Relaxed structures: TiTa2B4

In TiTa2B4, one Ta atom in 10 was replaced by Nb or W. All runs used one cell of 35 atoms, in which the atoms and the lattice relaxed.

TiTa2B4 (Immm), relaxed in PBEsol:
{"group": "Immm", "cell": {"a": 3.089, "b": 3.249, "c": 13.891}, "sites": [["B", "4i", 0, 0, 0.4376], ["B", "4j", 0, 0.5, 0.1305], ["Ta", "4j", 0, 0.5, 0.3153], ["Ti", "2a", 0, 0, 0]]}

TiTa2B4 (Immm), relaxed in HISS:
{"group": "Immm", "cell": {"a": 3.082, "b": 3.251, "c": 13.857}, "sites": [["B", "4i", 0, 0, 0.4378], ["B", "4j", 0, 0.5, 0.1303], ["Ta", "4j", 0, 0.5, 0.3156], ["Ti", "2a", 0, 0, 0]]}

TiTa2B4 (Immm), relaxed in HSE06:
{"group": "Immm", "cell": {"a": 3.093, "b": 3.259, "c": 13.908}, "sites": [["B", "4i", 0, 0, 0.4377], ["B", "4j", 0, 0.5, 0.1304], ["Ta", "4j", 0, 0.5, 0.3155], ["Ti", "2a", 0, 0, 0]]}

Nb substituting for Ta in TiTa2B4 (Immm), 1 in 10, relaxed in r2SCAN:
35
Lattice="6.1997 -3.2704 0 3.0999 6.5408 0 -4.6498 -1.6352 6.9705" pbc="T T T"
Ti 0 0 0.001
Ti 6.2 0 0.001
Ti 3.1 3.27 0
Ti 6.2 3.271 0
B 4.65 -1.635 0.87
B 1.55 1.635 0.87
B 4.65 1.632 0.869
B 7.75 1.635 0.868
B 4.65 4.909 0.869
B 3.102 -1.632 1.817
B 0 1.635 1.82
B 3.098 1.632 1.817
B 6.202 1.633 1.817
B 3.098 4.908 1.817
Ta 4.652 -3.27 2.574
Ta 1.55 0 2.573
Ta 4.65 0 2.573
Ta 1.548 3.27 2.574
Nb 4.65 3.27 2.576
Ta 0 -1.636 4.397
Ta 3.1 -1.635 4.397
Ta 0 1.635 4.397
Ta 3.1 1.636 4.397
Ta 0 4.906 4.397
B 1.55 -3.27 5.158
B -1.55 0 5.151
B 1.55 0 5.151
B 4.65 0 5.151
B 1.55 3.271 5.151
B -0.001 -3.271 6.103
B -3.099 0 6.103
B 0 0 6.101
B 3.1 0 6.1
B 0 3.271 6.101
Ti -1.55 -1.635 6.969

Nb substituting for Ta in TiTa2B4 (Immm), 1 in 10, relaxed in PBEsol:
35
Lattice="6.1802 -3.2495 0 3.0899 6.4986 0 -4.6351 -1.6246 6.9469" pbc="T T T"
Ti 0 0 0.001
Ti 6.18 0 0.001
Ti 3.09 3.249 0
Ti 6.18 3.249 0
B 4.635 -1.624 0.868
B 1.545 1.624 0.868
B 4.635 1.622 0.868
B 7.725 1.624 0.866
B 4.635 4.876 0.868
B 3.092 -1.623 1.812
B 0 1.625 1.814
B 3.088 1.622 1.812
B 6.182 1.623 1.812
B 3.088 4.876 1.812
Ta 4.637 -3.25 2.566
Ta 1.545 0 2.566
Ta 4.635 0 2.566
Ta 1.543 3.249 2.566
Nb 4.635 3.249 2.567
Ta 0 -1.625 4.38
Ta 3.09 -1.625 4.38
Ta 0 1.625 4.38
Ta 3.09 1.625 4.38
Ta 0 4.875 4.38
B 1.545 -3.249 5.139
B -1.545 0 5.133
B 1.545 0 5.133
B 4.635 0 5.133
B 1.545 3.249 5.133
B -0.001 -3.25 6.081
B -3.089 0 6.081
B 0 0 6.08
B 3.09 0 6.079
B 0 3.25 6.08
Ti -1.545 -1.625 6.946

Nb substituting for Ta in TiTa2B4 (Immm), 1 in 10, relaxed in HSE06:
35
Lattice="6.1878 -3.2592 0 3.0943 6.5191 0 -4.6411 -1.6299 6.9547" pbc="T T T"
Ti 0 0 0.001
Ti 6.188 0 0.001
Ti 3.094 3.259 0
Ti 6.189 3.26 0
B 4.641 -1.629 0.867
B 1.547 1.629 0.867
B 4.641 1.629 0.867
B 7.735 1.63 0.865
B 4.641 4.891 0.867
B 3.095 -1.628 1.813
B 0 1.63 1.814
B 3.093 1.629 1.813
B 6.189 1.629 1.812
B 3.093 4.89 1.812
Ta 4.643 -3.26 2.566
Ta 1.547 0 2.566
Ta 4.64 0 2.566
Ta 1.545 3.26 2.566
Nb 4.641 3.26 2.567
Ta 0 -1.631 4.388
Ta 3.093 -1.63 4.388
Ta 0 1.63 4.388
Ta 3.095 1.631 4.388
Ta 0 4.89 4.388
B 1.547 -3.259 5.147
B -1.547 0 5.141
B 1.547 0 5.141
B 4.641 0 5.141
B 1.547 3.26 5.141
B -0.001 -3.26 6.09
B -3.093 0 6.09
B 0 0 6.089
B 3.094 0 6.088
B 0 3.26 6.089
Ti -1.547 -1.63 6.954

W substituting for Ta in TiTa2B4 (Immm), 1 in 10, relaxed in r2SCAN:
35
Lattice="6.1923 -3.2616 0 3.0961 6.523 0 -4.6442 -1.6307 6.9482" pbc="T T T"
Ti 6.191 0.003 0.003
Ti 3.095 3.264 0.001
Ti 6.193 3.259 0.001
Ti 3.097 6.52 0.003
B 4.645 -1.633 0.868
B 1.548 1.633 0.868
B 4.644 1.64 0.874
B 7.74 1.631 0.867
B 4.645 4.883 0.874
B 3.094 -1.64 1.821
B 0 1.631 1.817
B 3.099 1.64 1.821
B 6.188 1.637 1.823
B 3.1 4.886 1.823
Ta 4.644 -3.265 2.567
Ta 1.552 -0.002 2.565
Ta 4.64 0.002 2.565
Ta 1.548 3.265 2.567
W 4.644 3.261 2.556
Ta 0.003 -1.634 4.377
Ta 3.09 -1.635 4.373
Ta 0 1.631 4.378
Ta 3.102 1.635 4.373
Ta -0.003 4.896 4.377
B 1.548 -3.262 5.13
B -1.55 0.002 5.132
B 1.548 0.001 5.133
B 4.645 -0.001 5.133
B 1.55 3.26 5.132
B 0 -3.264 6.08
B -3.096 0.002 6.08
B -0.001 0.003 6.082
B 3.096 0 6.078
B 0.001 3.259 6.082
Ti -1.548 -1.631 6.947

W substituting for Ta in TiTa2B4 (Immm), 1 in 10, relaxed in PBEsol:
35
Lattice="6.1734 -3.241 0 3.0866 6.4819 0 -4.63 -1.6205 6.9268" pbc="T T T"
Ti 3.087 0 0
Ti 6.172 0.003 0.003
Ti 3.086 3.244 0.001
Ti 6.174 3.238 0.001
Ti 3.088 6.479 0.003
B 4.63 -1.623 0.866
B 1.543 1.623 0.866
B 4.63 1.63 0.871
B 7.717 1.62 0.865
B 4.63 4.852 0.871
B 3.084 -1.63 1.816
B 0 1.62 1.811
B 3.089 1.63 1.816
B 6.17 1.627 1.817
B 3.09 4.855 1.817
W 4.63 3.241 2.549
Ta 4.63 -3.244 2.561
Ta 1.547 -0.002 2.558
Ta 4.626 0.002 2.558
Ta 1.544 3.244 2.561
Ta 0.003 -1.624 4.362
Ta 3.081 -1.625 4.359
Ta 0 1.62 4.363
Ta 3.093 1.625 4.359
Ta -0.003 4.865 4.362
B 1.543 -3.241 5.113
B -1.545 0.002 5.117
B 1.543 0.001 5.118
B 4.631 -0.001 5.118
B 1.545 3.239 5.117
B 0 -3.243 6.06
B -3.087 0.002 6.06
B -0.001 0.003 6.062
B 3.087 0 6.059
B 0.001 3.238 6.062

W substituting for Ta in TiTa2B4 (Immm), 1 in 10, relaxed in HISS:
35
Lattice="6.1586 -3.2413 0 3.0796 6.4832 0 -4.6191 -1.6209 6.9084" pbc="T T T"
Ti 6.158 0.004 0.002
Ti 3.078 3.245 0.001
Ti 6.16 3.239 0.001
Ti 3.08 6.48 0.002
B 4.619 -1.623 0.861
B 1.539 1.623 0.861
B 4.619 1.631 0.868
B 7.698 1.621 0.861
B 4.619 4.852 0.868
B 3.077 -1.631 1.809
B 0 1.621 1.804
B 3.082 1.631 1.809
B 6.155 1.628 1.811
B 3.083 4.856 1.811
Ta 4.62 -3.245 2.55
Ta 1.544 -0.002 2.546
Ta 4.614 0.002 2.546
Ta 1.539 3.245 2.55
W 4.619 3.242 2.541
Ta 0.003 -1.624 4.355
Ta 3.073 -1.625 4.351
Ta 0 1.621 4.356
Ta 3.086 1.626 4.351
Ta -0.003 4.866 4.355
B 1.54 -3.241 5.103
B -1.542 0.002 5.106
B 1.539 0 5.106
B 4.62 0 5.106
B 1.542 3.239 5.106
B 0 -3.244 6.046
B -3.079 0.003 6.046
B -0.001 0.003 6.048
B 3.079 0 6.045
B 0.001 3.239 6.048
Ti -1.54 -1.621 6.907

W substituting for Ta in TiTa2B4 (Immm), 1 in 10, relaxed in HSE06:
35
Lattice="6.1812 -3.2513 0 3.0907 6.5027 0 -4.6359 -1.6257 6.9331" pbc="T T T"
Ti 6.18 0.003 0.003
Ti 6.183 3.248 0.001
Ti 3.089 3.254 0.001
Ti 3.092 6.499 0.003
B 4.636 -1.628 0.865
B 1.545 1.628 0.865
B 4.636 1.636 0.872
B 7.727 1.626 0.865
B 4.636 4.867 0.872
B 3.088 -1.636 1.816
B 0 1.626 1.812
B 3.093 1.636 1.816
B 6.178 1.633 1.818
B 3.094 4.87 1.818
Ta 4.636 -3.254 2.56
Ta 1.55 -0.002 2.557
Ta 4.632 0.002 2.557
Ta 1.545 3.254 2.56
W 4.636 3.251 2.55
Ta 0.003 -1.629 4.369
Ta 3.084 -1.63 4.365
Ta 0 1.626 4.37
Ta 3.097 1.63 4.365
Ta -0.003 4.88 4.369
B 1.545 -3.251 5.12
B -1.548 0.002 5.123
B 1.545 0 5.123
B 4.637 0 5.123
B 1.548 3.249 5.123
B 0 -3.254 6.067
B -3.091 0.002 6.067
B -0.001 0.003 6.069
B 3.091 0 6.066
B 0.001 3.248 6.069
Ti -1.545 -1.626 6.932
